CsAg2I3 (Cmcm)

The starting structure is that of CsCu2Cl3 (Cmcm), with Cl replaced by I and Cu replaced by Ag.

Method
We optimised the atoms and lattice with plane-wave PBEsol in our DFT code, keeping the symmetry. We then ran the hybrid HSE06@PBE (GPAW) and r2SCAN+rVV10 (VASP) on the result. For comparison we relaxed it with the machine-learned potential SevenNet-0.

Computing times, on virtual CPUs of a shared Intel Xeon (Granite Rapids) server
Method | k-points | One run
PBEsol (our DFT code) | 3×3×4 | 2.4 min on 1 CPU
r2SCAN+rVV10 (VASP) | 3×3×4 | not given
HSE06@PBE (GPAW) | 2×2×2 | not given
SevenNet-0 | n/a | under 1 s on 1 CPU
One run is the wall time to compute the 12-atom cell from scratch, at fixed geometry with those k-points, plus any analysis of its bands, orbitals and charges, which differs between methods.

Spin-orbit coupling is left out of the properties listed below, though the crystal holds I. The formation energy's elemental references include the I2 molecule.

Properties
Property | Method and value
Band gap (eV) | PBEsol gives 2.22, HSE06@PBE gives 3.33, r2SCAN+rVV10 gives 2.77
Formation energy (eV/atom) | PBEsol gives −0.829, SevenNet-0 gives −0.836
Volume per atom (Å³) | PBEsol gives 38.52, SevenNet-0 gives 43.97
Bulk modulus (GPa) | PBEsol gives 11, SevenNet-0 gives 9
Harmonic-mean electron mass (m_e) | PBEsol gives 0.258
Harmonic-mean hole mass (m_e) | PBEsol gives 0.78

In PBEsol the gap is direct; the valence edge is mainly I p and Ag d. Local-orbital PBE in the program SIESTA has no result, as its relaxation didn't settle in 14 steps.

Stability
At 0 K, PBEsol finds no imaginary vibration at the zone centre.

Structure
The crystal is orthorhombic (Cmcm). Its primitive cell in extended XYZ format, in Å:
12
Lattice="5.661 -6.9778 0 5.661 6.9778 0 0 0 5.8509" pbc="T T T"
Ag 9.357 0 0
Ag 1.965 0 0
Ag 1.965 0 2.925
Ag 9.357 0 2.925
I 5.661 5.399 4.388
I 5.661 -5.399 1.463
I 7.999 1.929 4.388
I 3.323 -1.929 1.463
I 3.323 1.929 4.388
I 7.999 -1.929 1.463
Cs 5.661 -2.826 4.388
Cs 5.661 2.826 1.463

Cs has 8 I at 3.85 to 4.00 Å.